Relaxed structures: VMnIrNi

A uniaxial stress strained VMnIrNi along [100]. Positive strain is tensile. Indices refer to the conventional cell of the ordered crystal (Pmmm). On the tetragonal axes of the simpler crystal in which V and Mn aren't told apart, [100] is of the type <100>. The atoms and the rest of the lattice relaxed, so that the only stress is the imposed one.

VMnIrNi (Pmmm), -2% uniaxial strain along [100], spin-polarized, relaxed in r2SCAN (doubtful):
{"group": "Pmmm", "cell": {"a": 3.599, "b": 3.684, "c": 3.835}, "sites": [["Ir", "1f", 0.5, 0.5, 0], ["Mn", "1d", 0.5, 0, 0.5], ["Ni", "1g", 0, 0.5, 0.5], ["V", "1a", 0, 0, 0]]}

VMnIrNi (Pmmm), -2% uniaxial strain along [100], spin-polarized, relaxed in PBEsol (doubtful):
{"group": "Pmmm", "cell": {"a": 3.507, "b": 3.682, "c": 3.696}, "sites": [["Ir", "1d", 0.5, 0, 0.5], ["Mn", "1f", 0.5, 0.5, 0], ["Ni", "1g", 0, 0.5, 0.5], ["V", "1a", 0, 0, 0]]}

VMnIrNi (Pmmm), -2% uniaxial strain along [100], spin-polarized, relaxed in r2SCAN+rVV10 (doubtful):
{"group": "Pmmm", "cell": {"a": 3.586, "b": 3.677, "c": 3.812}, "sites": [["Ir", "1f", 0.5, 0.5, 0], ["Mn", "1d", 0.5, 0, 0.5], ["Ni", "1g", 0, 0.5, 0.5], ["V", "1a", 0, 0, 0]]}

VMnIrNi (Pmmm), -1% uniaxial strain along [100], spin-polarized, relaxed in r2SCAN (doubtful):
{"group": "Pmmm", "cell": {"a": 3.636, "b": 3.668, "c": 3.821}, "sites": [["Ir", "1f", 0.5, 0.5, 0], ["Mn", "1d", 0.5, 0, 0.5], ["Ni", "1g", 0, 0.5, 0.5], ["V", "1a", 0, 0, 0]]}

VMnIrNi (Pmmm), -1% uniaxial strain along [100], spin-polarized, relaxed in PBEsol (doubtful):
{"group": "Pmmm", "cell": {"a": 3.543, "b": 3.668, "c": 3.684}, "sites": [["Ir", "1d", 0.5, 0, 0.5], ["Mn", "1f", 0.5, 0.5, 0], ["Ni", "1g", 0, 0.5, 0.5], ["V", "1a", 0, 0, 0]]}

VMnIrNi (Pmmm), -1% uniaxial strain along [100], spin-polarized, relaxed in r2SCAN+rVV10 (doubtful):
{"group": "Pmmm", "cell": {"a": 3.622, "b": 3.662, "c": 3.798}, "sites": [["Ir", "1f", 0.5, 0.5, 0], ["Mn", "1d", 0.5, 0, 0.5], ["Ni", "1g", 0, 0.5, 0.5], ["V", "1a", 0, 0, 0]]}

VMnIrNi (Pmmm), +1% uniaxial strain along [100], spin-polarized, relaxed in r2SCAN (doubtful):
{"group": "Pmmm", "cell": {"a": 3.639, "b": 3.709, "c": 3.796}, "sites": [["Ir", "1f", 0.5, 0.5, 0], ["Mn", "1g", 0, 0.5, 0.5], ["Ni", "1d", 0.5, 0, 0.5], ["V", "1a", 0, 0, 0]]}

VMnIrNi (Pmmm), +1% uniaxial strain along [100], spin-polarized, relaxed in PBEsol (doubtful):
{"group": "Pmmm", "cell": {"a": 3.614, "b": 3.641, "c": 3.663}, "sites": [["Ir", "1d", 0.5, 0, 0.5], ["Mn", "1f", 0.5, 0.5, 0], ["Ni", "1g", 0, 0.5, 0.5], ["V", "1a", 0, 0, 0]]}

VMnIrNi (Pmmm), +1% uniaxial strain along [100], spin-polarized, relaxed in r2SCAN+rVV10 (doubtful):
{"group": "Pmmm", "cell": {"a": 3.633, "b": 3.696, "c": 3.773}, "sites": [["Ir", "1f", 0.5, 0.5, 0], ["Mn", "1g", 0, 0.5, 0.5], ["Ni", "1d", 0.5, 0, 0.5], ["V", "1a", 0, 0, 0]]}

VMnIrNi (Pmmm), +2% uniaxial strain along [100], spin-polarized, relaxed in r2SCAN (doubtful):
{"group": "Pmmm", "cell": {"a": 3.626, "b": 3.746, "c": 3.785}, "sites": [["Ir", "1f", 0.5, 0.5, 0], ["Mn", "1g", 0, 0.5, 0.5], ["Ni", "1d", 0.5, 0, 0.5], ["V", "1a", 0, 0, 0]]}

VMnIrNi (Pmmm), +2% uniaxial strain along [100], spin-polarized, relaxed in PBEsol (doubtful):
{"group": "Pmmm", "cell": {"a": 3.628, "b": 3.65, "c": 3.653}, "sites": [["Ir", "1g", 0, 0.5, 0.5], ["Mn", "1f", 0.5, 0.5, 0], ["Ni", "1d", 0.5, 0, 0.5], ["V", "1a", 0, 0, 0]]}

VMnIrNi (Pmmm), +2% uniaxial strain along [100], spin-polarized, relaxed in r2SCAN+rVV10 (doubtful):
{"group": "Pmmm", "cell": {"a": 3.62, "b": 3.732, "c": 3.762}, "sites": [["Ir", "1f", 0.5, 0.5, 0], ["Mn", "1g", 0, 0.5, 0.5], ["Ni", "1d", 0.5, 0, 0.5], ["V", "1a", 0, 0, 0]]}

VMnIrNi (Pmmm), +2% uniaxial strain along [100], other dimensions held, spin-polarized, relaxed in r2SCAN (doubtful):
{"group": "Pmmm", "cell": {"a": 3.653, "b": 3.746, "c": 3.808}, "sites": [["Ir", "1f", 0.5, 0.5, 0], ["Mn", "1g", 0, 0.5, 0.5], ["Ni", "1d", 0.5, 0, 0.5], ["V", "1a", 0, 0, 0]]}

VMnIrNi (Pmmm), +2% uniaxial strain along [100], other dimensions held, spin-polarized, relaxed in PBEsol (doubtful):
{"group": "Pmmm", "cell": {"a": 3.65, "b": 3.654, "c": 3.673}, "sites": [["Ir", "1d", 0.5, 0, 0.5], ["Mn", "1f", 0.5, 0.5, 0], ["Ni", "1g", 0, 0.5, 0.5], ["V", "1a", 0, 0, 0]]}

VMnIrNi (Pmmm), +2% uniaxial strain along [100], other dimensions held, spin-polarized, relaxed in r2SCAN+rVV10 (doubtful):
{"group": "Pmmm", "cell": {"a": 3.645, "b": 3.732, "c": 3.787}, "sites": [["Ir", "1f", 0.5, 0.5, 0], ["Mn", "1g", 0, 0.5, 0.5], ["Ni", "1d", 0.5, 0, 0.5], ["V", "1a", 0, 0, 0]]}
